Orthorhombic Pd3Au3Cu2 from first principles

The starting structure is a calculated one from the Open Quantum Materials Database.

Our DFT code relaxed the cell in r2SCAN, with our DFT code's soft PAW datasets, plane waves to 500 eV, Gaussian smearing of 0.1 eV. That geometry also served for the hybrid HSE06 (our DFT code). A copy was also relaxed with PBEsol (our DFT code) and the machine-learned potential PET-MAD-S 1.6.

Computing times, on virtual CPUs of a shared AMD EPYC server
Method | k-points | One run
r2SCAN (our DFT code) | 10×10×10 | 2.7 min on 1 CPU
r2SCAN (VASP) | 10×10×10 | not given
PBEsol (our DFT code) | 10×10×10 | 95 s on 1 CPU
r2SCAN+SOC (our DFT code) | 10×10×10 | 80 s on 4 CPUs
HSE06 (our DFT code) | 10×10×10 | 69 s on 16 CPUs
HSE12 (our DFT code) | 10×10×10 | 81 s on 16 CPUs
PET-MAD-S 1.6 | n/a | under 1 s on 1 CPU
One run is the wall time to compute the 8-atom cell from scratch, at fixed geometry with those k-points, plus any analysis of its bands, orbitals and charges, which differs between methods.

HSE06 tends to make a metal's bands too wide and its moments too large, so a GGA is often nearer to measurement. The density of states is a broadened average over interpolated bands, and can be 20% or more from the value at the Fermi level itself.

The crystal is orthorhombic (Immm). Its primitive cell in extended XYZ format, in Å:
8
Lattice="-3.9475 0 0 0 4.0301 0 1.9738 -2.015 -7.5434" pbc="T T T"
Cu -1.974 2.015 -3.764
Cu 0 0 -3.78
Pd 0 0 0
Pd 0 2.015 -2.052
Pd -1.974 0 -5.491
Au -1.974 2.015 0
Au 0 2.015 -5.494
Au -1.974 0 -2.049

Property | r2SCAN | HSE06 | PBEsol | PET-MAD-S 1.6
Formation energy (eV/atom) | −0.143 | n/a | −0.123 | −0.108
Volume per atom (Å³) | 15.00 | n/a | 14.63 | 15.14
Bulk modulus (GPa) | n/a | n/a | 185 | 137
Density of states at E_F (states/eV per atom) | 0.27 | 0.18 | 0.36 | n/a
Shear modulus (GPa) | n/a | n/a | 56 | 44
Debye temperature from elasticity (K) | n/a | n/a | 267 | 238
Highest phonon at Γ (cm⁻¹) | n/a | n/a | 224 | 201

It has no band gap in r2SCAN. It has none in HSE06 or HSE12 either.

At 0 K, PBEsol finds no imaginary vibration at the zone centre.